Relaxed structures from a DFT study of Ta on Si's site in GeSi (F-43m)

They can include metastable forms and reference structures, such as a clean host or a free molecule. Learned potentials proposed many of the starting structures, and made any amorphous part.

A periodic cell (Ge64Si63Ta, charge +1), relaxed in r2SCAN:
128
Lattice="-11.0936 0 11.0936 0 11.0936 11.0936 -11.0936 11.0936 0" pbc="T T T"
Ge -5.518 5.519 0.011
Ge -2.702 2.743 0.053
Ge -10.852 10.963 0.238
Ge -5.541 2.763 2.779
Ge -2.808 5.587 2.778
Ge -13.832 11.073 2.77
Si -9.756 9.763 4.009
Si -6.953 6.948 4.139
Si -12.456 12.503 4.143
Si -4.17 4.173 4.156
Ge -2.787 2.771 5.525
Ge -5.564 5.563 5.53
Ge -2.802 8.346 5.55
Ge -8.351 8.385 5.453
Ge -11.091 11.087 5.51
Ge -8.315 2.764 5.551
Ge -11.082 5.518 5.577
Ge -0.073 5.6 5.587
Ge -13.848 8.316 5.559
Ge -16.634 11.081 5.552
Ge -5.514 11.076 5.578
Ge -8.279 13.911 5.64
Si -6.937 4.171 6.923
Si -4.173 6.934 6.921
Si -9.711 6.983 6.895
Si -12.468 9.72 6.932
Si -6.969 9.71 6.908
Si -15.256 12.479 6.93
Si -9.713 12.464 6.922
Si -12.5 15.224 6.935
Ge -5.568 2.77 8.308
Ge -2.785 5.544 8.308
Ge -8.315 5.587 8.284
Ge -16.628 8.314 8.338
Ge -11.091 8.333 8.323
Ge -5.543 8.347 8.293
Ge -0.016 8.295 8.308
Ge -13.87 11.096 8.318
Ge -8.315 11.103 8.323
Ge -11.092 13.857 8.316
Ge -8.314 16.625 8.331
Ge -11.041 2.741 8.392
Ge -13.837 5.536 8.351
Ge -19.418 11.073 8.352
Ge -5.505 13.86 8.361
Si -9.66 4.195 9.724
Si -12.464 6.942 9.723
Si -6.949 6.972 9.68
Si -15.255 9.718 9.717
Si -9.702 9.715 9.708
Si -4.152 9.708 9.707
Si -18.046 12.502 9.73
Si -12.481 12.473 9.704
Si -6.92 12.474 9.718
Si -15.251 15.224 9.687
Si -9.705 15.235 9.707
Si -12.485 18 9.702
Ge -5.505 5.601 11.019
Ge -11.081 5.55 11.106
Ge -13.865 8.333 11.097
Ge -8.309 8.343 11.103
Ge -2.785 8.295 11.078
Ge -16.677 11.086 11.094
Ge -11.092 11.095 11.096
Ge -5.525 11.097 11.104
Ge -19.491 13.814 11.149
Ge -13.871 13.855 11.094
Ge -8.314 13.858 11.098
Ge -11.096 16.619 11.091
Ge -8.301 19.336 11.05
Si -18.177 9.765 12.43
Si -12.461 4.195 12.528
Si -15.291 6.983 12.476
Si -9.709 6.957 12.478
Si -12.479 9.715 12.484
Si -6.917 9.717 12.491
Si -15.267 12.464 12.473
Si -9.704 12.475 12.484
Si -4.135 12.47 12.504
Si -12.481 15.235 12.48
Si -6.926 15.24 12.485
Si -17.931 15.335 12.5
Si -15.245 18.018 12.498
Si -9.712 18.004 12.475
Si -12.48 20.728 12.483
Ge -20.019 11.175 13.26
Ta -19.541 13.713 13.739
Ge -16.735 8.385 13.835
Ge -22.129 13.813 13.789
Ge -8.293 5.628 13.895
Ge -11.085 8.343 13.879
Ge -13.866 11.103 13.872
Ge -8.314 11.095 13.873
Ge -16.549 13.912 13.908
Ge -11.091 13.859 13.873
Ge -13.857 16.624 13.873
Ge -8.324 16.625 13.863
Ge -11.137 19.335 13.888
Ge -16.619 19.424 13.872
Si -12.506 6.972 15.239
Si -15.28 9.709 15.218
Si -9.696 9.716 15.27
Si -18.009 12.486 15.273
Si -12.47 12.473 15.266
Si -6.924 12.471 15.262
Si -9.703 15.241 15.26
Si -15.204 15.28 15.318
Si -12.488 17.975 15.292
Si -17.981 18.057 15.301
Si -15.227 20.801 15.265
Si -20.778 15.335 15.353
Ge -11.083 11.097 16.661
Ge -13.825 13.86 16.682
Ge -16.601 16.663 16.68
Ge -19.409 19.425 16.662
Si -12.48 9.707 18.033
Si -20.783 18.018 18.036
Si -15.197 12.482 18.083
Si -9.683 12.471 18.05
Si -12.438 15.225 18.093
Si -17.964 15.281 18.078
Si -15.213 18.036 18.066
Si -18.014 20.801 18.053
Ge -13.77 11.098 19.51
Si -15.189 15.226 20.843
Si -17.99 17.977 20.793
Si -20.797 20.728 20.798
Si -12.296 12.423 20.985

A periodic cell (Ge64Si63Ta, charge -1), relaxed in r2SCAN:
128
Lattice="-11.0936 0 11.0936 0 11.0936 11.0936 -11.0936 11.0936 0" pbc="T T T"
Ge -5.544 2.773 2.773
Ge -13.841 11.087 2.771
Si -9.708 9.766 4.081
Si -12.447 12.511 4.127
Si -4.164 4.17 4.16
Si -6.95 6.95 4.154
Ge -2.772 2.769 5.526
Ge -5.56 5.559 5.539
Ge -8.353 8.357 5.506
Ge -11.103 11.092 5.521
Ge -8.329 2.774 5.553
Ge -11.099 5.545 5.558
Ge -13.866 8.323 5.552
Ge -16.64 11.095 5.554
Ge -8.335 13.887 5.636
Si -6.944 4.173 6.933
Si -4.17 6.939 6.926
Si -9.712 6.955 6.923
Si -12.482 9.723 6.929
Si -6.96 9.717 6.914
Si -15.259 12.495 6.934
Si -9.732 12.464 6.935
Si -12.487 15.246 6.925
Ge -5.577 2.772 8.323
Ge -13.86 5.549 8.333
Ge -8.34 5.552 8.32
Ge -2.772 5.556 8.311
Ge -16.643 8.329 8.332
Ge -11.104 8.329 8.32
Ge -5.549 8.349 8.304
Ge -13.877 11.101 8.321
Ge -8.328 11.1 8.325
Ge -11.1 13.867 8.321
Ge -5.535 13.871 8.337
Ge -8.318 16.648 8.33
Ge -11.093 2.759 8.367
Ge -19.433 11.091 8.357
Si -9.684 4.142 9.743
Si -12.477 6.938 9.72
Si -6.956 6.965 9.68
Si -15.265 9.726 9.718
Si -9.712 9.71 9.709
Si -4.155 9.718 9.707
Si -18.068 12.513 9.743
Si -12.488 12.484 9.707
Si -6.935 12.483 9.712
Si -15.251 15.241 9.686
Si -9.712 15.255 9.706
Si -12.485 18.035 9.709
Ge -5.501 5.616 11.031
Ge -13.83 2.76 11.098
Ge -16.634 5.544 11.094
Ge -11.102 5.533 11.098
Ge -13.877 8.328 11.096
Ge -8.328 8.331 11.103
Ge -2.766 8.341 11.102
Ge -16.68 11.095 11.095
Ge -11.098 11.101 11.094
Ge -5.54 11.104 11.101
Ge -13.873 13.866 11.097
Ge -8.323 13.873 11.098
Ge -11.095 16.645 11.095
Ge -19.54 13.764 11.195
Ge -21.965 11.194 11.34
Si -17.944 15.33 12.442
Si -12.44 20.828 12.448
Si -12.454 4.138 12.511
Si -9.721 6.931 12.476
Si -15.276 6.953 12.487
Si -12.486 9.715 12.479
Si -6.932 9.714 12.486
Si -18.118 9.764 12.482
Si -15.273 12.475 12.467
Si -9.71 12.485 12.483
Si -4.14 12.482 12.489
Si -12.486 15.257 12.479
Si -6.933 15.258 12.486
Si -15.241 18.045 12.495
Si -9.715 18.043 12.479
Ge -19.804 11.2 13.482
Ge -22.112 13.734 13.717
Ge -16.695 8.359 13.845
Ta -19.48 13.798 13.783
Ge -13.873 5.55 13.856
Ge -8.311 5.6 13.88
Ge -11.095 8.333 13.87
Ge -13.873 11.106 13.865
Ge -8.321 11.102 13.873
Ge -16.582 13.907 13.872
Ge -11.099 13.872 13.87
Ge -13.865 16.644 13.876
Ge -8.331 16.648 13.862
Ge -16.639 19.423 13.879
Ge -11.117 19.416 13.872
Si -12.506 6.956 15.239
Si -15.271 9.71 15.231
Si -9.707 9.715 15.263
Si -18.057 12.441 15.261
Si -12.483 12.484 15.261
Si -6.932 12.486 15.261
Si -20.864 15.257 15.316
Si -15.236 15.271 15.286
Si -9.709 15.258 15.257
Si -18.015 18.04 15.284
Si -12.479 18.026 15.261
Si -15.243 20.812 15.257
Ge -13.881 8.343 16.642
Ge -16.626 11.093 16.647
Ge -11.126 5.604 16.663
Ge -11.094 11.103 16.654
Ge -13.854 13.873 16.663
Ge -16.631 16.651 16.664
Ge -19.412 19.431 16.659
Si -12.485 9.716 18.04
Si -9.706 12.485 18.05
Si -20.796 18.047 18.049
Si -15.247 18.037 18.046
Si -18.032 20.821 18.05
Si -15.236 12.486 18.051
Si -12.462 15.244 18.06
Si -18.012 15.268 18.054
Ge -11.09 8.344 19.435
Ge -13.822 11.119 19.464
Si -15.23 15.243 20.82
Si -18.026 18.026 20.808
Si -12.373 12.42 20.915
Si -20.849 20.836 20.859
Ge -19.419 19.415 22.168

A periodic cell (Ge64Si63Ta, atomic moments summing to 0.5 μB), relaxed in r2SCAN:
128
Lattice="-11.0936 0 11.0936 0 11.0936 11.0936 -11.0936 11.0936 0" pbc="T T T"
Ge -5.53 5.53 0.003
Ge -10.861 11.1 0.244
Ge -5.539 2.767 2.771
Ge -13.841 11.079 2.768
Si -6.946 6.945 4.149
Si -9.729 9.755 4.059
Si -12.454 12.5 4.133
Si -4.164 4.167 4.157
Ge -2.776 2.767 5.525
Ge -5.557 5.557 5.536
Ge -8.349 8.36 5.485
Ge -16.638 11.091 5.55
Ge -11.1 11.087 5.518
Ge -11.091 5.53 5.565
Ge -0.039 5.598 5.581
Ge -13.86 8.316 5.552
Ge -5.516 11.064 5.566
Ge -8.315 13.894 5.629
Si -6.938 4.168 6.928
Si -4.171 6.939 6.924
Si -9.708 6.958 6.912
Si -12.476 9.714 6.929
Si -6.966 9.706 6.915
Si -15.255 12.484 6.932
Si -9.726 12.461 6.93
Si -12.492 15.237 6.928
Ge -5.571 2.766 8.314
Ge -13.852 5.536 8.338
Ge -8.327 5.56 8.307
Ge -2.776 5.553 8.307
Ge -16.637 8.318 8.331
Ge -11.095 8.326 8.318
Ge -5.547 8.345 8.304
Ge -19.426 11.08 8.35
Ge -13.872 11.093 8.318
Ge -8.322 11.099 8.324
Ge -11.096 13.864 8.32
Ge -5.526 13.864 8.342
Ge -8.317 16.638 8.329
Ge -11.096 19.416 8.327
Ge -11.07 2.75 8.375
Si -9.677 4.161 9.735
Si -12.475 6.938 9.714
Si -6.952 6.961 9.683
Si -15.261 9.717 9.715
Si -9.708 9.708 9.708
Si -4.152 9.712 9.708
Si -18.056 12.501 9.733
Si -12.485 12.477 9.704
Si -6.928 12.477 9.715
Si -15.246 15.232 9.679
Si -9.708 15.246 9.707
Si -12.484 18.021 9.705
Ge -5.492 5.608 11.022
Ge -13.816 2.753 11.116
Ge -11.097 5.54 11.097
Ge -13.872 8.326 11.095
Ge -8.32 8.331 11.103
Ge -2.773 8.319 11.093
Ge -16.675 11.089 11.095
Ge -11.093 11.098 11.093
Ge -5.536 11.096 11.102
Ge -13.871 13.863 11.095
Ge -8.318 13.866 11.097
Ge -11.097 16.634 11.092
Ge -8.321 19.379 11.062
Ge -19.511 13.786 11.172
Si -12.455 4.156 12.513
Si -9.714 6.934 12.477
Si -15.276 6.956 12.482
Si -12.48 9.71 12.478
Si -6.926 9.71 12.488
Si -18.134 9.752 12.459
Si -15.266 12.468 12.471
Si -9.705 12.479 12.483
Si -4.138 12.474 12.489
Si -12.48 15.245 12.48
Si -6.928 15.248 12.484
Si -17.934 15.341 12.462
Si -15.239 18.032 12.498
Si -9.711 18.02 12.477
Si -12.456 20.787 12.46
Ge -19.857 11.188 13.425
Ge -16.704 8.36 13.84
Ge -22.122 13.763 13.751
Ta -19.488 13.759 13.761
Ge -13.879 5.558 13.861
Ge -8.297 5.609 13.892
Ge -11.09 8.331 13.871
Ge -13.865 11.1 13.867
Ge -8.317 11.097 13.872
Ge -16.57 13.909 13.886
Ge -11.092 13.866 13.871
Ge -13.857 16.633 13.875
Ge -8.324 16.636 13.863
Ge -16.629 19.422 13.876
Ge -11.124 19.38 13.871
Si -12.498 6.953 15.241
Si -15.265 9.698 15.223
Si -9.701 9.71 15.263
Si -18.029 12.451 15.271
Si -12.474 12.477 15.261
Si -6.928 12.481 15.258
Si -9.703 15.249 15.258
Si -20.837 15.288 15.32
Si -15.219 15.271 15.298
Si -17.997 18.047 15.296
Si -12.479 18.004 15.273
Si -15.237 20.806 15.261
Ge -13.877 8.338 16.641
Ge -8.323 13.861 16.647
Ge -11.088 11.095 16.653
Ge -13.841 13.862 16.669
Ge -16.617 16.651 16.67
Ge -19.409 19.428 16.662
Si -12.481 9.711 18.038
Si -9.699 12.474 18.047
Si -20.79 18.036 18.046
Si -18.02 20.811 18.049
Si -15.221 12.48 18.062
Si -12.452 15.23 18.07
Si -17.995 15.27 18.06
Si -15.231 18.032 18.053
Ge -13.798 11.108 19.484
Si -15.216 15.23 20.826
Si -18.01 18.004 20.802
Si -20.828 20.792 20.834
Si -12.34 12.424 20.943

A periodic cell (Ge27Si26Ta, charge +1), relaxed in r2SCAN:
54
Lattice="-8.3202 0 8.3202 0 8.3202 8.3202 -8.3202 8.3202 0" pbc="T T T"
Ge -2.76 0.024 2.781
Ge -5.533 2.801 2.77
Ge -8.292 5.564 2.793
Ge -8.34 11.179 3.036
Si -4.159 4.208 4.142
Si -6.923 7.051 4.075
Si -9.736 9.694 4.235
Ge -5.523 0.026 5.543
Ge -2.763 2.842 5.538
Ge -5.537 5.621 5.499
Ge -8.292 2.772 5.567
Ge -11.057 5.557 5.565
Ge -8.285 8.326 5.57
Si -6.89 4.173 6.948
Si -4.158 6.973 6.924
Si -12.389 9.696 6.885
Si -6.912 9.741 6.941
Si -9.679 12.52 6.942
Si -9.67 6.938 6.952
Ge -11.061 2.772 8.33
Ge -13.832 5.561 8.325
Ge -8.274 5.559 8.349
Ge -2.745 5.607 8.301
Ge -11.052 8.329 8.334
Ge -5.527 8.35 8.325
Ge -8.297 11.122 8.325
Ge -13.583 11.182 8.287
Ge -8.316 16.495 8.306
Ta -7.365 1.951 9.255
Si -9.676 4.171 9.729
Si -12.547 7.05 9.691
Si -6.899 6.969 9.722
Si -9.681 9.742 9.711
Si -4.141 9.732 9.719
Si -6.916 12.515 9.707
Si -9.715 15.243 9.744
Si -12.371 12.577 9.759
Ge -14.115 8.588 10.819
Ge -11.126 5.623 11.082
Ge -8.296 8.351 11.094
Ge -11.058 11.105 11.123
Ge -13.834 13.909 11.107
Si -12.552 9.727 12.391
Si -9.699 6.975 12.462
Si -6.905 9.733 12.482
Si -9.671 12.499 12.502
Si -12.441 15.277 12.504
Si -15.188 12.575 12.566
Ge -11.135 8.341 13.807
Ge -8.323 5.606 13.871
Ge -13.825 11.106 13.882
Si -9.703 9.689 15.244
Si -15.203 15.241 15.223
Si -12.443 12.498 15.267

A periodic cell (Ge64Si63Ta, charge +1), relaxed in r2SCAN:
128
Lattice="-11.0936 0 11.0936 0 11.0936 11.0936 -11.0936 11.0936 0" pbc="T T T"
Ge -2.768 2.756 0.016
Ge -5.543 5.54 0.004
Ge -2.779 5.549 2.786
Ge -11.112 13.884 3.024
Si -6.956 6.963 4.139
Si -9.725 9.8 4.068
Si -4.179 4.166 4.162
Si -12.555 12.45 4.24
Ge -5.55 0.002 5.546
Ge -5.567 5.577 5.53
Ge -8.349 8.374 5.493
Ge -2.812 2.793 5.575
Ge -11.092 5.54 5.553
Ge -0.021 5.583 5.574
Ge -13.867 8.318 5.551
Ge -11.099 11.084 5.561
Ge -8.309 13.872 5.565
Si -6.934 4.166 6.917
Si -4.173 6.944 6.923
Si -9.711 6.95 6.916
Si -12.483 9.695 6.945
Si -6.957 9.727 6.902
Si -15.254 12.47 6.935
Si -9.716 12.488 6.934
Si -12.486 15.258 6.941
Ge -11.08 2.756 8.327
Ge -5.521 2.793 8.284
Ge -13.864 5.542 8.326
Ge -8.311 5.549 8.317
Ge -2.786 5.557 8.311
Ge -16.638 8.318 8.322
Ge -11.091 8.314 8.329
Ge -5.569 8.337 8.289
Ge -0.022 8.295 8.283
Ge -13.866 11.094 8.324
Ge -8.329 11.1 8.316
Ge -2.786 11.081 8.31
Ge -11.098 13.872 8.323
Ge -5.542 13.864 8.329
Ge -8.321 16.641 8.325
Si -17.949 12.449 9.634
Si -9.693 4.125 9.742
Si -12.476 6.921 9.713
Si -6.935 6.949 9.7
Si -15.244 9.695 9.706
Si -9.71 9.712 9.707
Si -4.181 9.705 9.697
Si -12.482 12.483 9.707
Si -6.941 12.482 9.706
Si -15.249 15.258 9.703
Si -9.71 15.255 9.707
Si -12.487 18.022 9.703
Ge -11.08 5.542 11.111
Ge -5.523 5.583 11.075
Ge -13.86 8.314 11.098
Ge -8.322 8.329 11.091
Ge -2.814 8.295 11.075
Ge -16.628 11.084 11.091
Ge -11.097 11.098 11.093
Ge -5.557 11.095 11.09
Ge -19.164 13.887 11.075
Ge -13.866 13.872 11.091
Ge -8.325 13.869 11.094
Ge -11.099 16.641 11.09
Ge -8.315 19.406 11.091
Ge -11.122 21.953 11.067
Ta -10.169 1.861 12.02
Si -12.447 4.126 12.497
Si -9.702 6.944 12.487
Si -15.273 6.95 12.477
Si -12.482 9.712 12.479
Si -6.936 9.709 12.483
Si -18.12 9.8 12.464
Si -15.254 12.487 12.473
Si -9.709 12.482 12.479
Si -4.174 12.474 12.485
Si -17.948 15.326 12.515
Si -12.481 15.255 12.478
Si -6.941 15.255 12.479
Si -15.255 18.027 12.491
Si -9.716 18.029 12.473
Si -12.553 20.728 12.508
Ge -19.659 11.344 13.624
Ge -16.697 8.374 13.84
Ge -8.317 5.565 13.872
Ge -11.098 8.328 13.867
Ge -5.549 8.324 13.868
Ge -13.874 11.099 13.862
Ge -8.323 11.097 13.866
Ge -2.792 11.092 13.87
Ge -16.624 13.872 13.88
Ge -11.096 13.869 13.864
Ge -5.556 13.871 13.866
Ge -13.864 16.641 13.868
Ge -8.329 16.646 13.861
Ge -11.098 19.406 13.874
Si -15.288 9.727 15.233
Si -18.12 12.502 15.162
Si -12.483 12.482 15.248
Si -9.711 15.255 15.248
Si -12.489 6.95 15.254
Si -9.706 9.709 15.252
Si -6.936 12.479 15.252
Si -20.769 15.326 15.334
Si -15.241 15.258 15.267
Si -18.02 18.034 15.263
Si -12.481 18.02 15.265
Si -15.26 20.794 15.262
Ge -13.9 8.338 16.621
Ge -8.322 8.324 16.64
Ge -16.699 11.122 16.585
Ge -11.099 11.094 16.632
Ge -13.86 13.865 16.647
Ge -8.323 13.871 16.633
Ge -16.637 16.641 16.645
Si -12.491 9.706 18.008
Si -15.276 12.484 18.006
Si -9.703 12.475 18.015
Si -12.474 15.248 18.04
Si -18.016 15.259 18.041
Si -20.792 18.027 18.027
Si -15.25 18.024 18.032
Si -18.021 20.795 18.023
Ge -8.32 11.093 19.398
Si -20.775 20.727 20.73
Si -12.458 12.461 20.824
Si -15.243 15.248 20.808
Si -18.018 18.02 20.801

A periodic cell (Ge27Si26Ta, charge +1), relaxed in HSE06:
54
Lattice="-8.3202 0 8.3202 0 8.3202 8.3202 -8.3202 8.3202 0" pbc="T T T"
Ge -2.72 2.715 0.029
Ge -8.109 8.294 0.205
Ge -2.879 5.585 2.721
Si -6.998 6.976 4.02
Si -4.204 4.167 4.115
Si -9.723 9.701 4.122
Ge -5.598 5.582 5.442
Ge -2.829 2.76 5.493
Ge -8.34 8.306 5.498
Ge -8.291 2.715 5.598
Ge -11.067 5.519 5.572
Ge -0.11 5.59 5.58
Ge -2.708 8.305 5.613
Ge -5.52 11.084 5.601
Si -6.914 4.193 6.922
Si -4.218 6.928 6.875
Si -9.705 6.952 6.933
Si -12.52 9.698 6.916
Si -6.955 9.67 6.911
Si -9.738 12.399 6.905
Ge -2.743 5.588 8.214
Ge -8.33 5.542 8.308
Ge -11.14 8.306 8.299
Ge -5.55 8.307 8.311
Ge -13.95 11.02 8.335
Ge -8.331 11.054 8.307
Ge -5.565 13.787 8.271
Si -12.621 6.978 9.637
Si -9.718 4.197 9.724
Si -6.948 6.926 9.691
Si -9.727 9.669 9.683
Si -4.161 9.686 9.703
Si -6.95 12.443 9.691
Si -12.39 12.511 9.689
Si -9.697 15.221 9.686
Ge -14.347 8.4 10.61
Ta -14.016 10.961 10.947
Ge -8.307 2.709 11.015
Ge -5.526 5.589 11.116
Ge -8.328 8.306 11.09
Ge -11.039 11.078 11.122
Ge -5.565 11.057 11.074
Ge -8.367 13.789 11.076
Ge -11.095 16.598 11.062
Si -9.765 6.929 12.421
Si -12.498 9.585 12.46
Si -6.936 9.686 12.478
Si -9.681 12.442 12.543
Si -12.438 15.246 12.521
Si -15.276 12.517 12.572
Ge -13.898 16.595 13.863
Si -12.416 12.443 15.278
Si -15.275 15.218 15.262
Si -9.571 9.628 15.389

A periodic cell (Ge27Si26Ta, net moment 1 μB), relaxed in HSE06:
54
Lattice="-8.3202 0 8.3202 0 8.3202 8.3202 -8.3202 8.3202 0" pbc="T T T"
Ge -2.716 2.716 0.015
Ge -2.86 5.582 2.728
Si -6.961 6.985 4.026
Si -4.197 4.167 4.123
Si -9.702 9.716 4.12
Ge -2.818 2.758 5.504
Ge -5.593 5.581 5.458
Ge -8.341 8.286 5.495
Ge -8.303 2.717 5.6
Ge -0.1 5.62 5.583
Ge -5.54 11.06 5.57
Si -6.904 4.172 6.921
Si -9.704 6.925 6.932
Si -4.207 6.953 6.868
Si -12.52 9.713 6.939
Si -6.965 9.671 6.9
Si -9.737 12.428 6.909
Ge -2.745 5.618 8.227
Ge -8.327 5.512 8.312
Ge -11.14 8.284 8.296
Ge -5.558 8.311 8.312
Ge -8.333 11.061 8.305
Ge -5.543 13.803 8.277
Ge -13.986 10.995 8.364
Ge -16.389 8.357 8.568
Si -9.718 4.173 9.736
Si -6.949 6.913 9.691
Si -12.611 6.987 9.678
Si -9.736 9.668 9.671
Si -4.153 9.686 9.704
Si -12.378 12.504 9.655
Si -6.949 12.461 9.69
Si -9.67 15.244 9.683
Ge -14.362 8.419 10.595
Ge -16.594 11.003 10.981
Ta -14 11.017 10.964
Ge -8.328 8.31 11.083
Ge -11.068 11.049 11.102
Ge -5.566 11.059 11.074
Ge -8.363 13.802 11.095
Ge -13.849 13.89 11.116
Ge -11.083 16.6 11.075
Si -9.774 6.955 12.435
Si -12.572 9.495 12.383
Si -6.935 9.684 12.486
Si -9.699 12.415 12.518
Si -12.445 15.237 12.512
Si -15.31 12.515 12.585
Ge -11.049 8.361 13.915
Ge -11.075 13.816 13.883
Ge -13.884 16.597 13.876
Si -12.439 12.416 15.262
Si -15.276 15.241 15.29
Si -9.569 9.606 15.389

A periodic cell (Ge27Si26Ta, charge -1), relaxed in HSE06:
54
Lattice="-8.3202 0 8.3202 0 8.3202 8.3202 -8.3202 8.3202 0" pbc="T T T"
Ge -2.714 2.711 0.005
Ge -2.844 5.573 2.728
Si -6.944 6.986 4.037
Si -4.191 4.167 4.129
Si -9.692 9.727 4.119
Ge -2.809 2.758 5.513
Ge -5.595 5.571 5.474
Ge -8.344 8.278 5.495
Ge -0.096 5.644 5.582
Ge -5.573 11.052 5.58
Si -6.904 4.15 6.925
Si -9.712 6.912 6.922
Si -4.203 6.967 6.86
Si -6.977 9.671 6.901
Si -9.739 12.456 6.912
Si -12.519 9.723 6.95
Ge -2.753 5.637 8.24
Ge -8.332 5.5 8.307
Ge -11.138 8.274 8.293
Ge -5.564 8.31 8.312
Ge -8.338 11.067 8.297
Ge -5.53 13.812 8.282
Ge -14.003 10.985 8.392
Ge -16.361 8.399 8.591
Si -12.354 12.483 9.643
Si -9.712 4.152 9.74
Si -6.951 6.904 9.691
Si -12.597 6.989 9.696
Si -9.731 9.666 9.657
Si -4.152 9.684 9.704
Si -6.951 12.47 9.686
Si -9.652 15.263 9.678
Ge -14.36 8.406 10.598
Ge -16.56 11.002 10.973
Ta -13.976 11.033 10.989
Ge -8.329 8.309 11.079
Ge -11.049 11.034 11.07
Ge -5.567 11.064 11.073
Ge -8.358 13.813 11.104
Ge -13.863 13.86 11.11
Ge -11.075 16.6 11.08
Si -12.603 9.512 12.333
Si -9.787 6.974 12.442
Si -6.934 9.683 12.489
Si -9.701 12.401 12.503
Si -12.457 15.228 12.498
Si -15.324 12.506 12.616
Ge -11.088 8.401 13.884
Ge -8.316 11.032 13.921
Ge -11.086 13.799 13.87
Ge -13.876 16.596 13.883
Si -12.451 12.401 15.257
Si -15.278 15.258 15.308
Si -9.579 9.58 15.38

A periodic cell (Ge27Si26Ta, charge -2, net moment 1 μB), relaxed in HSE06:
54
Lattice="-8.3202 0 8.3202 0 8.3202 8.3202 -8.3202 8.3202 0" pbc="T T T"
Si -6.934 6.979 4.047
Si -4.185 4.165 4.135
Si -9.7 9.717 4.117
Ge -2.801 2.748 5.513
Ge -5.585 5.572 5.489
Ge -8.349 8.27 5.497
Ge -8.319 2.722 5.607
Ge -5.568 11.018 5.574
Si -6.89 4.15 6.937
Si -9.722 6.907 6.921
Si -4.181 6.953 6.884
Si -12.518 9.725 6.945
Si -6.979 9.667 6.9
Si -9.71 12.451 6.893
Ge -11.033 2.72 8.321
Ge -8.337 5.498 8.306
Ge -2.727 5.601 8.252
Ge -11.139 8.276 8.297
Ge -5.569 8.307 8.309
Ge -8.337 11.058 8.304
Ge -14.001 10.97 8.397
Ge -16.344 8.426 8.626
Si -12.392 12.513 9.643
Si -6.961 6.909 9.687
Si -12.579 6.974 9.709
Si -9.743 9.677 9.67
Si -4.148 9.683 9.701
Si -6.949 12.472 9.687
Si -9.648 15.271 9.675
Si -9.7 4.143 9.754
Ge -14.327 8.393 10.621
Ge -16.571 10.966 10.969
Ta -13.968 10.988 10.983
Ge -5.548 5.547 11.069
Ge -11.143 5.567 11.058
Ge -8.333 8.313 11.077
Ge -11.075 11.034 11.075
Ge -5.564 11.062 11.075
Ge -8.356 13.82 11.106
Ge -11.086 16.585 11.088
Si -12.579 9.526 12.377
Si -9.754 6.956 12.461
Si -6.936 9.684 12.496
Si -9.708 12.401 12.492
Si -12.479 15.21 12.487
Si -15.338 12.473 12.561
Ge -8.349 5.616 13.893
Ge -11.075 8.382 13.89
Ge -11.098 13.795 13.865
Ge -13.872 16.59 13.885
Si -12.469 12.397 15.251
Si -15.283 15.278 15.325
Si -9.574 9.575 15.387
Ge -13.846 13.821 16.604

A periodic cell (Ge27Si26Ta, charge -3, net moment 2 μB), relaxed in HSE06:
54
Lattice="-8.3202 0 8.3202 0 8.3202 8.3202 -8.3202 8.3202 0" pbc="T T T"
Si -4.18 4.171 4.138
Si -6.925 6.975 4.059
Si -9.699 9.726 4.119
Ge -2.794 2.754 5.522
Ge -5.588 5.568 5.501
Ge -8.35 8.27 5.498
Ge -5.591 11.025 5.532
Ge -8.332 2.731 5.6
Si -6.887 4.136 6.942
Si -9.723 6.895 6.913
Si -4.178 6.965 6.883
Si -12.511 9.724 6.939
Si -6.985 9.685 6.891
Si -9.731 12.481 6.916
Ge -8.332 5.493 8.309
Ge -2.729 5.64 8.291
Ge -11.137 8.267 8.29
Ge -5.576 8.315 8.303
Ge -8.344 11.066 8.298
Ge -13.948 10.983 8.385
Ge -16.317 8.49 8.644
Si -12.395 12.495 9.581
Si -6.95 6.904 9.691
Si -12.58 6.976 9.714
Si -9.749 9.684 9.658
Si -4.149 9.689 9.696
Si -6.954 12.482 9.684
Si -9.62 15.312 9.671
Si -9.699 4.136 9.751
Ge -14.307 8.396 10.652
Ge -16.571 10.97 10.988
Ta -13.952 11.008 11.006
Ge -11.137 5.569 11.052
Ge -8.336 8.314 11.065
Ge -11.105 11.019 11.058
Ge -5.567 11.07 11.075
Ge -13.887 13.83 11.079
Ge -8.362 13.831 11.108
Ge -11.087 16.591 11.09
Si -12.611 9.486 12.36
Si -9.757 6.964 12.462
Si -6.942 9.686 12.493
Si -9.729 12.395 12.468
Si -12.493 15.201 12.467
Si -15.39 12.497 12.551
Ge -8.355 5.634 13.913
Ge -11.09 8.396 13.87
Ge -11.11 13.791 13.852
Ge -13.868 16.589 13.878
Si -12.495 12.394 15.23
Si -15.293 15.309 15.339
Si -9.579 9.57 15.38
Ge -11.041 11.051 16.624
Ge -13.852 13.833 16.597
